Relaxed structures: BaSrMnZn2As2O2

Biaxial strain was applied to BaSrMnZn2As2O2 in the (001) plane. Positive strain is tensile. Indices refer to the conventional cell of the ordered crystal (I4mm). The atoms and the rest of the lattice relaxed, so that the only stress is the imposed one.

BaSrMnZn2As2O2 (I4mm), spin-polarized, relaxed in PBEsol (VASP):
{"group": "I4mm", "cell": {"a": 4.108, "c": 18.981}, "sites": [["As", "2a", 0, 0, 0.245], ["As", "2a", 0, 0, 0.5859], ["Ba", "2a", 0, 0, 0.9991], ["Mn", "2a", 0, 0, 0.3979], ["O", "4b", 0, 0.5, 0.4027], ["Sr", "2a", 0, 0, 0.8188], ["Zn", "4b", 0, 0.5, 0.1644]]}

BaSrMnZn2As2O2 (I4mm), -0.5% biaxial strain in the (001) plane, spin-polarized, relaxed in r2SCAN (VASP):
{"group": "I4mm", "cell": {"a": 4.159, "c": 19.209}, "sites": [["As", "2a", 0, 0, 0.2428], ["As", "2a", 0, 0, 0.5877], ["Ba", "2a", 0, 0, 0.9984], ["Mn", "2a", 0, 0, 0.3974], ["O", "4b", 0, 0.5, 0.403], ["Sr", "2a", 0, 0, 0.8203], ["Zn", "4b", 0, 0.5, 0.1643]]}

BaSrMnZn2As2O2 (I4mm), -0.5% biaxial strain in the (001) plane, spin-polarized, relaxed in PBEsol (VASP):
{"group": "I4mm", "cell": {"a": 4.087, "c": 19.13}, "sites": [["As", "2a", 0, 0, 0.2452], ["As", "2a", 0, 0, 0.5862], ["Ba", "2a", 0, 0, 0.9986], ["Mn", "2a", 0, 0, 0.3977], ["O", "4b", 0, 0.5, 0.4026], ["Sr", "2a", 0, 0, 0.8189], ["Zn", "4b", 0, 0.5, 0.1646]]}

BaSrMnZn2As2O2 (I4mm), +0.5% biaxial strain in the (001) plane, spin-polarized, relaxed in r2SCAN (VASP):
{"group": "I4mm", "cell": {"a": 4.201, "c": 19.036}, "sites": [["As", "2a", 0, 0, 0.2426], ["As", "2a", 0, 0, 0.5875], ["Ba", "2a", 0, 0, 0.9987], ["Mn", "2a", 0, 0, 0.3975], ["O", "4b", 0, 0.5, 0.403], ["Sr", "2a", 0, 0, 0.8204], ["Zn", "4b", 0, 0.5, 0.1642]]}

BaSrMnZn2As2O2 (I4mm), +0.5% biaxial strain in the (001) plane, spin-polarized, relaxed in PBEsol (VASP):
{"group": "I4mm", "cell": {"a": 4.128, "c": 18.865}, "sites": [["As", "2a", 0, 0, 0.2448], ["As", "2a", 0, 0, 0.5857], ["Ba", "2a", 0, 0, 0.9994], ["Mn", "2a", 0, 0, 0.398], ["O", "4b", 0, 0.5, 0.4029], ["Sr", "2a", 0, 0, 0.8189], ["Zn", "4b", 0, 0.5, 0.1643]]}

BaSrMnZn2As2O2 (I4mm), +1% biaxial strain in the (001) plane, spin-polarized, relaxed in r2SCAN (VASP):
{"group": "I4mm", "cell": {"a": 4.222, "c": 18.956}, "sites": [["As", "2a", 0, 0, 0.2424], ["As", "2a", 0, 0, 0.5874], ["Ba", "2a", 0, 0, 0.9989], ["Mn", "2a", 0, 0, 0.3977], ["O", "4b", 0, 0.5, 0.4031], ["Sr", "2a", 0, 0, 0.8204], ["Zn", "4b", 0, 0.5, 0.1641]]}

BaSrMnZn2As2O2 (I4mm), +1% biaxial strain in the (001) plane, spin-polarized, relaxed in PBEsol (VASP):
{"group": "I4mm", "cell": {"a": 4.149, "c": 18.76}, "sites": [["As", "2a", 0, 0, 0.2446], ["As", "2a", 0, 0, 0.5855], ["Ba", "2a", 0, 0, 0.9996], ["Mn", "2a", 0, 0, 0.3982], ["O", "4b", 0, 0.5, 0.403], ["Sr", "2a", 0, 0, 0.8191], ["Zn", "4b", 0, 0.5, 0.1641]]}

BaSrMnZn2As2O2 (I4mm), +1% biaxial strain in the (001) plane, other dimensions held, spin-polarized, relaxed in r2SCAN (VASP):
{"group": "I4mm", "cell": {"a": 4.222, "c": 19.114}, "sites": [["As", "2a", 0, 0, 0.2423], ["As", "2a", 0, 0, 0.588], ["Ba", "2a", 0, 0, 0.9984], ["Mn", "2a", 0, 0, 0.3973], ["O", "4b", 0, 0.5, 0.4029], ["Sr", "2a", 0, 0, 0.8206], ["Zn", "4b", 0, 0.5, 0.1643]]}

BaSrMnZn2As2O2 (I4mm), +1% biaxial strain in the (001) plane, other dimensions held, spin-polarized, relaxed in PBEsol (VASP):
{"group": "I4mm", "cell": {"a": 4.149, "c": 18.981}, "sites": [["As", "2a", 0, 0, 0.2445], ["As", "2a", 0, 0, 0.5864], ["Ba", "2a", 0, 0, 0.9989], ["Mn", "2a", 0, 0, 0.3977], ["O", "4b", 0, 0.5, 0.4028], ["Sr", "2a", 0, 0, 0.8193], ["Zn", "4b", 0, 0.5, 0.1644]]}
